Crystal record: Mg6ZnO7 (R-3m)

The starting structure is that of MgO (Fm-3m), with 1/7 of the Mg replaced by Zn in one ordered arrangement.

Method
We optimised the atoms and lattice with plane-wave r2SCAN in VASP, keeping the symmetry. We then ran the hybrid HSE06 (VASP) on the result.

Computing times, on virtual CPUs of a shared Intel Xeon server
Method | k-points | One run
r2SCAN (VASP) | 9×9×9 | 3.6 min on 8 CPUs
mBJ (VASP) | 9×9×9 | 6.4 min on 2 CPUs
TASK (VASP) | 9×9×9 | 7.8 min on 2 CPUs
DD-r2SCANH (VASP) | 5×5×5 | 27 min on 16 CPUs
HSE06 (VASP) | 5×5×5 | 22 min on 16 CPUs
One run is the wall time to compute the 14-atom cell from scratch, at fixed geometry with those k-points, plus any analysis of its bands, orbitals and charges, which differs between methods. One run of DD-r2SCANH (VASP) leaves out the run for its permittivity.

For the thermal conductivity, force constants were fitted to randomly displaced supercells, with k-meshes of their own, for the phonons' Boltzmann equation with three-phonon, four-phonon and isotope scattering. The crystal is perfect, ordered and at its 0 K volume, and conduction and scattering by electrons are left out. With r2SCAN or PBEsol, half of about 90 measured crystals came within a fifth and nine in ten within a factor of 2, not counting the softest and most anharmonic, for which no value is given. Heat that tunnels between modes is added, by Wigner's formula. Where no program gave Born charges under r2SCAN, PBEsol's were used, which in eleven tests changed a value by up to 4%. A random alloy can conduct several times less than an ordered one, and tens of times less if its masses differ widely. A learned potential lacks long-range dipole forces, and is typically 10 to 25% from DFT.

Structure
The crystal is trigonal (R-3m). Its primitive cell in extended XYZ format, in Å:
14
Lattice="-2.9754 0 0 1.4877 -2.5768 0 1.4877 0.8589 16.9984" pbc="T T T"
O 0 0 10.919
O 1.488 -0.859 8.499
O 0 -1.718 6.08
O 0 0 3.66
O -1.488 -0.859 1.266
O 1.488 -0.859 15.733
O 0 -1.718 13.338
Mg 1.488 -0.859 12.129
Mg 0 -1.718 9.709
Mg 0 0 7.289
Mg -1.488 -0.859 4.87
Mg 0 -1.718 2.449
Mg 0 0 14.549
Zn 0 0 0

Stability
At 0 K, PBEsol in the program VASP finds no imaginary vibration at the zone centre.

Properties
Band gap (eV): r2SCAN gives 4.31, HSE06 gives 5.40
Formation energy (eV/atom): r2SCAN gives −2.829
Volume per atom (Å³): r2SCAN gives 9.31
Mean lattice thermal conductivity at 300 K (W/(m K)): r2SCAN gives 17.6

In r2SCAN the gap is direct; the valence edge is mainly O p; the conduction edge is mainly O s and Zn s. The hybrid DD-r2SCANH in the program VASP disagrees on the band gap, giving 7.09 eV.